Relaxed structures: Pu2Ni2In

Films of Pu2Ni2In with (100) faces were cut to different thicknesses. Each has the bulk's composition, and bare surfaces. The in-plane lattice was held at the bulk's, and all atoms relaxed.

The (100) surface of Pu2Ni2In (P4/mbm), 3.5 Å film, spin-polarized, not the ground state, relaxed in PBEsol:
5
Lattice="7.0918 0 0 0 3.752 0 0 0 15.4395" pbc="T T F"
Pu 4.456 0 6.353
Ni 2.459 1.876 7.269
In 0 1.876 7.72
Ni 4.633 1.876 8.171
Pu 2.636 0 9.086

The (100) surface of Pu2Ni2In (P4/mbm), 7.1 Å film, spin-polarized, not the ground state, relaxed in PBEsol:
10
Lattice="7.0918 0 0 0 3.752 0 0 0 18.9854" pbc="T T F"
Pu 4.565 0 6.576
Ni 2.645 1.876 7.143
In 0.057 1.876 7.559
Ni 4.57 1.876 8.606
Pu 2.346 0 9.024
Pu 5.892 0 9.961
Ni 1.024 1.876 10.379
In 3.603 1.876 11.426
Ni 6.191 1.876 11.842
Pu 1.019 0 12.409

The (100) surface of Pu2Ni2In (P4/mbm), 10.6 Å film, spin-polarized, not the ground state, relaxed in PBEsol:
15
Lattice="7.0918 0 0 0 3.752 0 0 0 22.5313" pbc="T T F"
Pu 4.491 0 6.588
Ni 2.567 1.876 7.123
In 7.051 1.876 7.566
Ni 4.468 1.876 8.623
Pu 2.223 0 9
Pu 5.882 0 10.008
Ni 0.873 1.876 10.383
In 3.546 1.876 11.266
Ni 6.219 1.876 12.148
Pu 1.209 0 12.523
Pu 4.868 0 13.531
Ni 2.624 1.876 13.909
In 0.04 1.876 14.965
Ni 4.525 1.876 15.408
Pu 2.6 0 15.943

The (100) surface of Pu2Ni2In (P4/mbm), 14.2 Å film, spin-polarized, not the ground state, relaxed in PBEsol:
20
Lattice="7.0918 0 0 0 3.752 0 0 0 26.0772" pbc="T T F"
Pu 4.536 0 6.587
Ni 2.61 1.876 7.129
In 0.003 1.876 7.576
Ni 4.521 1.876 8.617
Pu 2.273 0 8.999
Pu 5.92 0 10.022
Ni 0.917 1.876 10.383
In 3.597 1.876 11.261
Ni 6.257 1.876 12.152
Pu 1.276 0 12.5
Pu 4.822 0 13.578
Ni 2.711 1.876 13.925
In 0.052 1.876 14.816
Ni 4.463 1.876 15.694
Pu 2.374 0 16.055
Pu 5.819 0 17.078
Ni 0.976 1.876 17.46
In 3.549 1.876 18.501
Ni 6.156 1.876 18.948
Pu 0.99 0 19.49
